Relaxed structures: HfZrSe2Te2

In a sheet of HfZrSe2Te2, a fraction x of the Se atoms was replaced by S. Every composition used one cell of 12 atoms with 4 of these sites, and the atoms and the in-plane lattice relaxed.

A sheet of HfZrSe2Te2, relaxed in PBEsol:
12
Lattice="6.5698 3.801 0 -6.5698 3.801 0 0 0 16.7215" pbc="T T F"
Te -4.361 3.801 6.511
Te 2.209 3.801 6.511
Se -1.116 1.9 6.838
Se -1.116 5.701 6.838
Zr 0 0 8.361
Hf -3.285 1.9 8.361
Hf 3.285 1.9 8.361
Zr 0 3.801 8.361
Se 1.116 1.9 9.884
Se 1.116 5.701 9.884
Te -2.209 3.801 10.211
Te 4.361 3.801 10.211

A sheet of Hf2Zr2Se3STe4, relaxed in PBEsol:
12
Lattice="6.5393 3.787 0 -6.5393 3.787 0 0 0 16.7061" pbc="T T F"
Te -4.341 3.789 6.478
Te 2.198 3.785 6.478
Se -1.1 1.893 6.806
S -1.111 5.68 7.012
Zr -0.015 3.8 8.332
Hf -3.248 5.68 8.326
Hf 3.262 5.68 8.336
Zr -0.015 7.561 8.332
Se 1.112 1.893 9.862
Se 1.124 5.68 9.877
Te -2.204 3.782 10.199
Te 4.336 3.792 10.199

A sheet of HfZrSeSTe2, relaxed in PBEsol:
12
Lattice="6.5062 3.7673 0 -6.5062 3.7673 0 0 0 16.6827" pbc="T T F"
Te -4.316 3.765 6.468
Te 2.191 3.77 6.468
Se -1.108 1.884 6.79
S -1.107 5.651 7.012
Zr 0 0 8.341
Hf -3.253 1.884 8.341
Hf 3.253 1.884 8.341
Zr 0 3.767 8.341
S 1.107 1.884 9.671
Se 1.108 5.651 9.892
Te -2.191 3.765 10.214
Te 4.316 3.77 10.214

A sheet of Hf2Zr2SeS3Te4, relaxed in PBEsol:
12
Lattice="6.5324 3.6955 0 -6.5324 3.6955 0 0 0 16.6593" pbc="T T F"
Te -4.345 3.691 6.416
Te 2.188 3.7 6.416
S -1.139 1.848 6.956
S -1.126 5.543 6.968
Zr -0.008 0.009 8.306
Hf -3.241 1.848 8.308
Hf 3.261 1.848 8.318
Zr -0.008 3.687 8.306
S 1.138 1.848 9.659
Se 1.123 5.543 9.865
Te -2.188 3.697 10.219
Te 4.345 3.694 10.219

A sheet of HfZrS2Te2, relaxed in PBEsol:
12
Lattice="6.4985 3.6801 0 -6.4985 3.6801 0 0 0 16.6358" pbc="T T F"
Te -4.321 3.68 6.405
Te 2.177 3.68 6.405
S -1.127 1.84 6.958
S -1.127 5.52 6.958
Zr 0 0 8.318
Hf -3.249 1.84 8.318
Hf 3.249 1.84 8.318
Zr 0 3.68 8.318
S 1.127 1.84 9.677
S 1.127 5.52 9.677
Te -2.177 3.68 10.231
Te 4.321 3.68 10.231
